Relaxed structures: Ti3NbAl2C2

In Ti3NbAl2C2, one C atom in 8 (next to 6 Ti) was replaced by B, N or Cl. All runs used one cell of 32 atoms, in which the atoms and the lattice relaxed.

B substituting for C (next to 6 Ti) in Ti3NbAl2C2 (P3m1), 1 in 8, relaxed in PBE (VASP):
{"group": "P3m1", "cell": {"a": 6.163, "c": 13.867}, "sites": [["Al", "1b", "1/3", "2/3", 0.7502], ["Al", "1c", "2/3", "1/3", 0.2485], ["Al", "3d", 0.1678, 0.3355, 0.2472], ["Al", "3d", 0.3354, 0.1677, 0.7514], ["B", "1a", 0, 0, 0.9996], ["C", "1a", 0, 0, 0.5044], ["C", "3d", 0.5, 0, 0.9994], ["C", "3d", 0.5, 0, 0.5043], ["Nb", "1b", "1/3", "2/3", 0.4125], ["Nb", "3d", 0.3329, 0.1665, 0.4121], ["Ti", "1b", "1/3", "2/3", 0.0822], ["Ti", "1c", "2/3", "1/3", 0.5857], ["Ti", "1c", "2/3", "1/3", 0.9171], ["Ti", "3d", 0.1666, 0.3333, 0.5861], ["Ti", "3d", 0.1703, 0.3406, 0.9151], ["Ti", "3d", 0.3407, 0.1704, 0.0842]]}

N substituting for C (next to 6 Ti) in Ti3NbAl2C2 (P3m1), 1 in 8, relaxed in PBE (VASP):
{"group": "P3m1", "cell": {"a": 6.128, "c": 13.805}, "sites": [["Al", "1b", "1/3", "2/3", 0.7527], ["Al", "1c", "2/3", "1/3", 0.2458], ["Al", "3d", 0.166, 0.332, 0.2463], ["Al", "3d", 0.3319, 0.1659, 0.7521], ["C", "1a", 0, 0, 0.5046], ["C", "3d", 0, 0.5, 0.9992], ["C", "3d", 0, 0.5, 0.5047], ["N", "1a", 0, 0, 0.9992], ["Nb", "1b", "1/3", "2/3", 0.4113], ["Nb", "3d", 0.3335, 0.1668, 0.4115], ["Ti", "1b", "1/3", "2/3", 0.0833], ["Ti", "1c", "2/3", "1/3", 0.5873], ["Ti", "1c", "2/3", "1/3", 0.9158], ["Ti", "3d", 0.1658, 0.3316, 0.9168], ["Ti", "3d", 0.1667, 0.3333, 0.587], ["Ti", "3d", 0.3316, 0.1658, 0.0823]]}

Cl substituting for C (next to 6 Ti) in Ti3NbAl2C2 (P3m1), 1 in 8, relaxed in PBE (VASP):
{"group": "P3m1", "cell": {"a": 6.19, "c": 13.852}, "sites": [["Al", "1b", "1/3", "2/3", 0.7461], ["Al", "1c", "2/3", "1/3", 0.2522], ["Al", "3d", 0.1688, 0.3375, 0.2482], ["Al", "3d", 0.337, 0.1685, 0.7503], ["C", "1a", 0, 0, 0.5045], ["C", "3d", 0.5, 0, 0.9992], ["C", "3d", 0.5001, 0.0001, 0.5045], ["Cl", "1a", 0, 0, 0.9996], ["Nb", "1b", "1/3", "2/3", 0.4129], ["Nb", "3d", 0.3326, 0.1663, 0.4124], ["Ti", "1b", "1/3", "2/3", 0.0846], ["Ti", "1c", "2/3", "1/3", 0.5857], ["Ti", "1c", "2/3", "1/3", 0.9147], ["Ti", "3d", 0.1662, 0.3324, 0.5863], ["Ti", "3d", 0.1797, 0.3595, 0.9094], ["Ti", "3d", 0.3592, 0.1796, 0.0896]]}
